Relaxed structures: InGa4P5

The amount of Zn in InGa4P5 was varied, by putting it in place of one Ga atom (site 2 of 4) in cells of 30 and 10 atoms. In each cell the atoms and the lattice relaxed.

InGa4P5 (R3m), relaxed in LDA (CP2K):
{"group": "R3m", "cell": {"a": 3.879, "c": 47.69}, "sites": [["Ga", "3a", 0, 0, 0.0008], ["Ga", "3a", 0, 0, 0.3991], ["Ga", "3a", 0, 0, 0.6026], ["Ga", "3a", 0, 0, 0.7974], ["In", "3a", 0, 0, 0.1995], ["P", "3a", 0, 0, 0.1466], ["P", "3a", 0, 0, 0.35], ["P", "3a", 0, 0, 0.5538], ["P", "3a", 0, 0, 0.7483], ["P", "3a", 0, 0, 0.9517]]}

Zn substituting for Ga (site 2 of 4) in InGa4P5 (R3m), 8.33% Zn, relaxed in r2SCAN (VASP):
30
Lattice="5.8723 -3.3904 -0.0021 -5.8736 -3.3927 0.0011 1.9619 -1.1327 -15.9731" pbc="T T T"
Ga -0.01 -4.531 -15.902
Ga 3.918 -4.509 -15.903
Ga 1.973 -1.139 -15.901
P 1.961 -5.654 -15.163
P 0.004 -2.264 -15.162
P 3.92 -2.263 -15.167
Ga 1.957 -5.652 -12.777
Ga 0 -2.262 -12.775
Zn 3.918 -2.262 -12.796
P -1.956 -3.396 -12.085
P 1.961 -3.391 -12.086
P 5.874 -3.391 -12.086
Ga -1.956 -3.387 -9.746
Ga 1.954 -3.396 -9.747
Ga 5.879 -3.394 -9.747
P -0.002 -4.526 -8.962
P 3.917 -4.518 -8.963
P 1.964 -1.134 -8.964
In 0 -4.524 -6.431
In 3.917 -4.521 -6.432
In 1.961 -1.132 -6.433
P 1.96 -5.655 -5.412
P 0.004 -2.263 -5.411
P 3.918 -2.262 -5.408
Ga 1.958 -5.655 -3.058
Ga 0.003 -2.261 -3.057
Ga 3.915 -2.26 -3.055
P -1.954 -3.391 -2.308
P 1.958 -3.395 -2.309
P 5.872 -3.39 -2.309

Zn substituting for Ga (site 2 of 4) in InGa4P5 (R3m), 8.33% Zn, relaxed in PBEsol (VASP):
30
Lattice="5.853 -3.3792 -0.0018 -5.8552 -3.383 0.0009 1.9547 -1.1285 -15.917" pbc="T T T"
Ga -0.01 -4.519 -15.844
Ga 3.906 -4.494 -15.845
Ga 1.97 -1.137 -15.843
P 1.955 -5.638 -15.108
P 0.005 -2.257 -15.107
P 3.909 -2.257 -15.104
Ga 1.951 -5.635 -12.728
Ga 0 -2.255 -12.727
Zn 3.902 -2.253 -12.747
P -1.95 -3.391 -12.046
P 1.96 -3.378 -12.047
P 5.848 -3.377 -12.049
Ga -1.951 -3.374 -9.711
Ga 1.944 -3.385 -9.712
Ga 5.86 -3.383 -9.714
P -0.005 -4.512 -8.932
P 3.903 -4.502 -8.933
P 1.958 -1.13 -8.935
In -0.003 -4.509 -6.413
In 3.901 -4.505 -6.414
In 1.952 -1.127 -6.416
P 1.951 -5.636 -5.394
P 0.002 -2.255 -5.393
P 3.903 -2.253 -5.389
Ga 1.95 -5.638 -3.047
Ga 0.002 -2.253 -3.046
Ga 3.901 -2.252 -3.043
P -1.948 -3.381 -2.299
P 1.952 -3.385 -2.3
P 5.853 -3.379 -2.3

Zn substituting for Ga (site 2 of 4) in InGa4P5 (R3m), 8.33% Zn, relaxed in LDA (CP2K):
30
Lattice="5.8169 -3.3584 -0.0005 -5.8187 -3.3615 0.0003 1.9401 -1.1201 -15.8201" pbc="T T T"
Ga -0.014 -4.489 -15.746
Ga 3.879 -4.464 -15.746
Ga 1.954 -1.128 -15.746
P 1.94 -5.601 -15.015
P 0.002 -2.241 -15.014
P 3.881 -2.24 -15.007
Zn 3.878 -2.239 -12.669
Ga 1.939 -5.6 -12.649
Ga 0.001 -2.241 -12.649
P -1.938 -3.373 -11.975
P 1.951 -3.355 -11.975
P 5.809 -3.354 -11.976
Ga -1.941 -3.352 -9.653
Ga 1.931 -3.363 -9.654
Ga 5.822 -3.361 -9.654
P -0.006 -4.483 -8.881
P 3.877 -4.474 -8.881
P 1.943 -1.122 -8.882
In -0.003 -4.481 -6.375
In 3.877 -4.477 -6.376
In 1.94 -1.12 -6.378
P 1.939 -5.601 -5.36
P 0.001 -2.24 -5.36
P 3.878 -2.239 -5.355
Ga 1.938 -5.602 -3.026
Ga 0.001 -2.239 -3.026
Ga 3.876 -2.238 -3.023
P -1.937 -3.359 -2.283
P 1.938 -3.363 -2.283
P 5.815 -3.357 -2.283

Zn substituting for Ga (site 2 of 4) in InGa4P5 (R3m), 25% Zn, relaxed in r2SCAN (VASP) (doubtful: two programs disagree under PBEsol):
10
Lattice="-1.9498 3.3772 0 1.9498 3.3772 0 -1.9498 -1.1257 -16.0729" pbc="T T T"
Ga 0 2.251 -16.003
P -1.95 1.126 -15.261
Zn -1.95 1.126 -12.895
P -1.95 3.377 -12.136
Ga -1.95 3.377 -9.813
P 0 2.251 -9.007
In 0 2.251 -6.478
P 0 4.503 -5.431
Ga 0 4.503 -3.073
P -1.95 3.377 -2.321

Zn substituting for Ga (site 2 of 4) in InGa4P5 (R3m), 25% Zn, relaxed in PBEsol (VASP) (doubtful: two programs disagree under PBEsol):
10
Lattice="-1.9433 3.3659 0 1.9433 3.3659 0 -1.9433 -1.122 -16.0027" pbc="T T T"
Ga 0 2.244 -15.927
P -1.943 1.122 -15.182
Zn -1.943 1.122 -12.828
P -1.943 3.366 -12.097
Ga -1.943 3.366 -9.778
P 0 2.244 -8.975
In 0 2.244 -6.458
P 0 4.488 -5.408
Ga 0 4.488 -3.057
P -1.943 3.366 -2.306

Zn substituting for Ga (site 2 of 4) in InGa4P5 (R3m), 25% Zn, relaxed in LDA (CP2K):
10
Lattice="-1.9304 3.3436 0 1.9304 3.3436 0 -1.9304 -1.1145 -15.9051" pbc="T T T"
Ga 0 2.229 -15.825
P -1.93 1.115 -15.082
Zn -1.93 1.115 -12.747
P -1.93 3.344 -12.03
Ga -1.93 3.344 -9.724
P 0 2.229 -8.926
In 0 2.229 -6.423
P 0 4.458 -5.374
Ga 0 4.458 -3.036
P -1.93 3.344 -2.287
